Relaxed structures: TaMnRh6

In TaMnRh6, one Ta atom in 4 was replaced by Nb or Hf. All runs used one cell of 32 atoms, in which the atoms and the lattice relaxed.

TaMnRh6 (P4/mmm), spin-polarized, relaxed in r2SCAN+rVV10:
{"group": "P4/mmm", "cell": {"a": 5.412, "c": 3.822}, "sites": [["Mn", "1c", 0.5, 0.5, 0], ["Rh", "2f", 0, 0.5, 0], ["Rh", "4k", 0.2511, 0.2511, 0.5], ["Ta", "1a", 0, 0, 0]]}

Nb substituting for Ta in TaMnRh6 (P4/mmm), 1 in 4, spin-polarized, relaxed in r2SCAN:
{"group": "I4/mmm", "cell": {"a": 7.679, "c": 15.343}, "sites": [["Mn", "4c", 0, 0.5, 0], ["Mn", "4d", 0, 0.5, 0.25], ["Nb", "2a", 0, 0, 0], ["Rh", "8f", 0.25, 0.25, 0.25], ["Rh", "8h", 0.2499, 0.2499, 0.5], ["Rh", "16n", 0, 0.2507, 0.3751], ["Rh", "16n", 0, 0.2508, 0.1251], ["Ta", "2b", 0, 0, 0.5], ["Ta", "4e", 0, 0, 0.2501]]}

Nb substituting for Ta in TaMnRh6 (P4/mmm), 1 in 4, spin-polarized, relaxed in PBEsol:
{"group": "I4/mmm", "cell": {"a": 7.614, "c": 15.192}, "sites": [["Mn", "4c", 0, 0.5, 0], ["Mn", "4d", 0, 0.5, 0.25], ["Nb", "2a", 0, 0, 0], ["Rh", "8f", 0.25, 0.25, 0.25], ["Rh", "8h", 0.25, 0.25, 0], ["Rh", "16n", 0, 0.2534, 0.3751], ["Rh", "16n", 0, 0.2535, 0.125], ["Ta", "2b", 0, 0, 0.5], ["Ta", "4e", 0, 0, 0.2499]]}

Nb substituting for Ta in TaMnRh6 (P4/mmm), 1 in 4, spin-polarized, relaxed in r2SCAN+rVV10:
{"group": "I4/mmm", "cell": {"a": 7.653, "c": 15.293}, "sites": [["Mn", "4c", 0, 0.5, 0], ["Mn", "4d", 0, 0.5, 0.25], ["Nb", "2a", 0, 0, 0], ["Rh", "8f", 0.25, 0.25, 0.25], ["Rh", "8h", 0.2499, 0.2499, 0.5], ["Rh", "16n", 0, 0.2511, 0.3751], ["Rh", "16n", 0, 0.2512, 0.1251], ["Ta", "2b", 0, 0, 0.5], ["Ta", "4e", 0, 0, 0.2501]]}

Hf substituting for Ta in TaMnRh6 (P4/mmm), 1 in 4, spin-polarized, relaxed in r2SCAN:
{"group": "I4/mmm", "cell": {"a": 7.692, "c": 15.364}, "sites": [["Hf", "2a", 0, 0, 0], ["Mn", "4c", 0, 0.5, 0], ["Mn", "4d", 0, 0.5, 0.25], ["Rh", "8f", 0.25, 0.25, 0.25], ["Rh", "8h", 0.2472, 0.2472, 0.5], ["Rh", "16n", 0, 0.2504, 0.3745], ["Rh", "16n", 0, 0.2541, 0.1264], ["Ta", "2b", 0, 0, 0.5], ["Ta", "4e", 0, 0, 0.2487]]}

Hf substituting for Ta in TaMnRh6 (P4/mmm), 1 in 4, spin-polarized, relaxed in PBEsol:
{"group": "I4/mmm", "cell": {"a": 7.63, "c": 15.198}, "sites": [["Hf", "2a", 0, 0, 0], ["Mn", "4c", 0, 0.5, 0], ["Mn", "4d", 0, 0.5, 0.25], ["Rh", "8f", 0.25, 0.25, 0.25], ["Rh", "8h", 0.2476, 0.2476, 0.5], ["Rh", "16n", 0, 0.2529, 0.3744], ["Rh", "16n", 0, 0.2569, 0.1264], ["Ta", "2b", 0, 0, 0.5], ["Ta", "4e", 0, 0, 0.2487]]}

Hf substituting for Ta in TaMnRh6 (P4/mmm), 1 in 4, spin-polarized, relaxed in r2SCAN+rVV10:
{"group": "I4/mmm", "cell": {"a": 7.667, "c": 15.307}, "sites": [["Hf", "2a", 0, 0, 0], ["Mn", "4c", 0, 0.5, 0], ["Mn", "4d", 0, 0.5, 0.25], ["Rh", "8f", 0.25, 0.25, 0.25], ["Rh", "8h", 0.2474, 0.2474, 0.5], ["Rh", "16n", 0, 0.2507, 0.3745], ["Rh", "16n", 0, 0.2544, 0.1263], ["Ta", "2b", 0, 0, 0.5], ["Ta", "4e", 0, 0, 0.2488]]}
